Relaxed structures: CuPN2

The amount of In in CuPN2 was varied, by putting it in place of one Cu atom in cells of 32 and 16 atoms. In each cell the atoms and the lattice relaxed.

In substituting for Cu in CuPN2 (I-42d), 12.5% In, relaxed in HSE06 (VASP):
{"group": "I-4", "cell": {"a": 6.527, "c": 15.125}, "sites": [["Cu", "2a", 0, 0, 0], ["Cu", "2c", 0, 0.5, 0.25], ["Cu", "2d", 0, 0.5, 0.75], ["Cu", "8g", 0.2462, 0.7513, 0.1262], ["In", "2b", 0, 0, 0.5], ["N", "8g", 0.0469, 0.8022, 0.8095], ["N", "8g", 0.0492, 0.299, 0.0613], ["N", "8g", 0.0498, 0.7961, 0.3134], ["N", "8g", 0.0555, 0.319, 0.5712], ["P", "4e", 0, 0, 0.2531], ["P", "4f", 0, 0.5, 0.5026], ["P", "8g", 0.2444, 0.2448, 0.1271]]}

In substituting for Cu in CuPN2 (I-42d), 12.5% In, relaxed in PBEsol (VASP):
{"group": "I-4", "cell": {"a": 6.413, "c": 15.429}, "sites": [["Cu", "2a", 0, 0, 0], ["Cu", "2c", 0, 0.5, 0.25], ["Cu", "2d", 0, 0.5, 0.75], ["Cu", "8g", 0.2466, 0.7495, 0.1253], ["In", "2b", 0, 0, 0.5], ["N", "8g", 0.0391, 0.7957, 0.8095], ["N", "8g", 0.0426, 0.2923, 0.0612], ["N", "8g", 0.044, 0.7895, 0.3133], ["N", "8g", 0.0479, 0.3141, 0.5721], ["P", "4e", 0, 0, 0.2533], ["P", "4f", 0, 0.5, 0.5024], ["P", "8g", 0.2434, 0.2437, 0.1275]]}

In substituting for Cu in CuPN2 (I-42d), 12.5% In, relaxed in r2SCAN (VASP):
{"group": "I-4", "cell": {"a": 6.487, "c": 15.24}, "sites": [["Cu", "2a", 0, 0, 0], ["Cu", "2c", 0, 0.5, 0.25], ["Cu", "2d", 0, 0.5, 0.75], ["Cu", "8g", 0.2461, 0.7501, 0.1253], ["In", "2b", 0, 0, 0.5], ["N", "8g", 0.0441, 0.7999, 0.8094], ["N", "8g", 0.0469, 0.2966, 0.0612], ["N", "8g", 0.0478, 0.7937, 0.3133], ["N", "8g", 0.0531, 0.3175, 0.5717], ["P", "4e", 0, 0, 0.2532], ["P", "4f", 0, 0.5, 0.5028], ["P", "8g", 0.2439, 0.2442, 0.1273]]}

In substituting for Cu in CuPN2 (I-42d), 25% In, relaxed in HSE06 (VASP):
16
Lattice="-2.4053 -2.3912 -3.7443 -2.4053 -2.3912 3.7443 -4.7313 4.7029 0" pbc="T T T"
Cu -7.092 2.273 -3.715
N -4.223 -1.273 -2.918
N -5.434 1.17 -2.786
Cu -7.156 -0.06 -1.803
P -4.751 2.332 -1.844
N -3.563 -3.055 -0.983
N -6.019 -1.767 -0.983
N -3.643 1.751 -0.832
N -5.86 2.912 -0.832
Cu -4.815 -0.001 0.03
P -7.096 2.283 -0.008
P -2.406 2.38 -0.008
N -2.953 -1.158 0.827
N -6.474 1.102 0.958
In -4.791 -2.411 1.839
P -2.385 -0.02 1.826

In substituting for Cu in CuPN2 (I-42d), 25% In, relaxed in PBEsol (VASP):
16
Lattice="-2.362 -2.3458 -3.8216 -2.362 -2.3458 3.8216 -4.6487 4.6162 0" pbc="T T T"
N -4.103 -1.259 -2.995
N -5.416 1.155 -2.837
P -4.668 2.289 -1.882
Cu -7.029 -0.057 -1.803
N -3.494 -3.057 -1.003
N -5.917 -1.672 -1.003
N -3.6 1.651 -0.832
N -5.735 2.927 -0.832
Cu -9.322 -0.063 0.009
Cu -4.737 -0.05 0.009
P -6.955 2.235 -0.006
P -2.38 2.343 -0.006
N -2.945 -1.125 0.826
N -6.281 1.078 0.985
In -4.705 -2.365 1.864
P -2.343 -0.019 1.864

In substituting for Cu in CuPN2 (I-42d), 25% In, relaxed in r2SCAN (VASP):
16
Lattice="-2.3947 -2.3735 -3.7729 -2.3947 -2.3735 3.7729 -4.7063 4.664 0" pbc="T T T"
N -4.191 -1.267 -2.947
N -5.435 1.161 -2.804
P -4.727 2.311 -1.857
Cu -7.122 -0.062 -1.79
N -3.54 -3.054 -0.995
N -5.997 -1.734 -0.995
N -3.634 1.711 -0.831
N -5.82 2.912 -0.831
Cu -9.441 -0.093 0.027
Cu -4.803 -0.031 0.027
P -7.05 2.26 -0.009
P -2.404 2.362 -0.009
N -2.952 -1.148 0.826
N -6.414 1.088 0.969
In -4.769 -2.394 1.839
P -2.374 -0.021 1.836
